Relaxed structures: Sn4SSeTe2

In Sn4SSeTe2, every Sn atom was replaced by Zn, Ge, Cd or Hg. Each began in the structure of Sn4SSeTe2, and the atoms and the lattice relaxed within its symmetry.

Sn4SSeTe2 (C2/m), relaxed in vdW-DF2 (SIESTA):
{"group": "C2/m", "cell": {"a": 15.175, "b": 4.581, "c": 7.942, "beta": 100.09}, "sites": [["S", "2d", 0, 0.5, 0.5], ["Se", "2a", 0, 0, 0], ["Sn", "4i", 0.1136, 0, 0.378], ["Sn", "4i", 0.1164, 0.5, 0.8649], ["Te", "4i", 0.2467, 0.5, 0.2495]]}

Zn4SSeTe2 (C2/m), unstable to distortion according to a learned potential, relaxed in PBEsol (GPAW):
{"group": "C2/m", "cell": {"a": 12.959, "b": 3.775, "c": 6.55, "beta": 99.74}, "sites": [["S", "2d", 0, 0.5, 0.5], ["Se", "2a", 0, 0, 0], ["Te", "4i", 0.2496, 0, 0.7473], ["Zn", "4i", 0.1094, 0, 0.3805], ["Zn", "4i", 0.1133, 0.5, 0.8596]]}

Zn4SSeTe2 (C2/m), unstable to distortion according to a learned potential, relaxed in vdW-DF2 (SIESTA):
{"group": "C2/m", "cell": {"a": 13.88, "b": 4.049, "c": 6.992, "beta": 99.99}, "sites": [["S", "2d", 0, 0.5, 0.5], ["Se", "2a", 0, 0, 0], ["Te", "4i", 0.2425, 0, 0.7449], ["Zn", "4i", 0.1093, 0, 0.3833], ["Zn", "4i", 0.1114, 0.5, 0.8525]]}

Ge4SSeTe2 (C2/m), unstable to distortion according to a learned potential, relaxed in vdW-DF2 (SIESTA):
{"group": "C2/m", "cell": {"a": 14.269, "b": 4.322, "c": 7.476, "beta": 100.06}, "sites": [["Ge", "4i", 0.1139, 0, 0.3782], ["Ge", "4i", 0.1163, 0.5, 0.8646], ["S", "2d", 0, 0.5, 0.5], ["Se", "2a", 0, 0, 0], ["Te", "4i", 0.247, 0.5, 0.2497]]}

Cd4SSeTe2 (C2/m), unstable to distortion according to a learned potential, relaxed in r2SCAN (VASP):
{"group": "C2/m", "cell": {"a": 13.79, "b": 4.115, "c": 7.14, "beta": 99.97}, "sites": [["Cd", "4i", 0.1126, 0, 0.379], ["Cd", "4i", 0.1159, 0.5, 0.8634], ["S", "2d", 0, 0.5, 0.5], ["Se", "2a", 0, 0, 0], ["Te", "4i", 0.2491, 0, 0.7474]]}

Cd4SSeTe2 (C2/m), unstable to distortion according to a learned potential, relaxed in PBEsol (GPAW):
{"group": "C2/m", "cell": {"a": 13.69, "b": 4.032, "c": 6.999, "beta": 99.88}, "sites": [["Cd", "4i", 0.1118, 0, 0.379], ["Cd", "4i", 0.1155, 0.5, 0.8633], ["S", "2d", 0, 0.5, 0.5], ["Se", "2a", 0, 0, 0], ["Te", "4i", 0.2495, 0.5, 0.2522]]}

Cd4SSeTe2 (C2/m), unstable to distortion according to a learned potential, relaxed in vdW-DF2 (SIESTA):
{"group": "C2/m", "cell": {"a": 14.493, "b": 4.295, "c": 7.452, "beta": 99.95}, "sites": [["Cd", "4i", 0.1117, 0, 0.3799], ["Cd", "4i", 0.1151, 0.5, 0.8619], ["S", "2d", 0, 0.5, 0.5], ["Se", "2a", 0, 0, 0], ["Te", "4i", 0.2472, 0, 0.7463]]}

Hg4SSeTe2 (C2/m), unstable to distortion according to a learned potential, relaxed in PBEsol (GPAW):
{"group": "C2/m", "cell": {"a": 13.733, "b": 4.08, "c": 7.073, "beta": 99.9}, "sites": [["Hg", "4i", 0.1134, 0, 0.3785], ["Hg", "4i", 0.1171, 0.5, 0.865], ["S", "2d", 0, 0.5, 0.5], ["Se", "2a", 0, 0, 0], ["Te", "4i", 0.25, 0, 0.7476]]}

Hg4SSeTe2 (C2/m), unstable to distortion according to a learned potential, relaxed in vdW-DF2 (SIESTA):
{"group": "C2/m", "cell": {"a": 14.611, "b": 4.337, "c": 7.532, "beta": 99.9}, "sites": [["Hg", "4i", 0.1122, 0, 0.38], ["Hg", "4i", 0.1149, 0.5, 0.8612], ["S", "2d", 0, 0.5, 0.5], ["Se", "2a", 0, 0, 0], ["Te", "4i", 0.2482, 0, 0.7471]]}

Ge4SSeTe2 (C2/m), held on the lattice of Sn4SSeTe2, relaxed in r2SCAN (VASP):
{"group": "C2/m", "cell": {"a": 14.345, "b": 4.351, "c": 7.527, "beta": 100.05}, "sites": [["Ge", "4i", 0.0784, 0.5, 0.814], ["Ge", "4i", 0.1478, 0, 0.3761], ["S", "2d", 0, 0.5, 0.5], ["Se", "2a", 0, 0, 0], ["Te", "4i", 0.2432, 0, 0.7394]]}

Ge4SSeTe2 (C2/m), held on the lattice of Sn4SSeTe2, relaxed in PBEsol (GPAW):
{"group": "C2/m", "cell": {"a": 14.117, "b": 4.293, "c": 7.427, "beta": 100.08}, "sites": [["Ge", "4i", 0.0894, 0.5, 0.826], ["Ge", "4i", 0.1373, 0, 0.3793], ["S", "2d", 0, 0.5, 0.5], ["Se", "2a", 0, 0, 0], ["Te", "4i", 0.246, 0, 0.7436]]}

Ge4SSeTe2 (C2/m), held on the lattice of Sn4SSeTe2, relaxed in vdW-DF2 (SIESTA):
{"group": "C2/m", "cell": {"a": 15.174, "b": 4.582, "c": 7.938, "beta": 100.05}, "sites": [["Ge", "4i", 0.0773, 0.5, 0.8114], ["Ge", "4i", 0.1476, 0, 0.3761], ["S", "2d", 0, 0.5, 0.5], ["Se", "2a", 0, 0, 0], ["Te", "4i", 0.2445, 0, 0.7395]]}
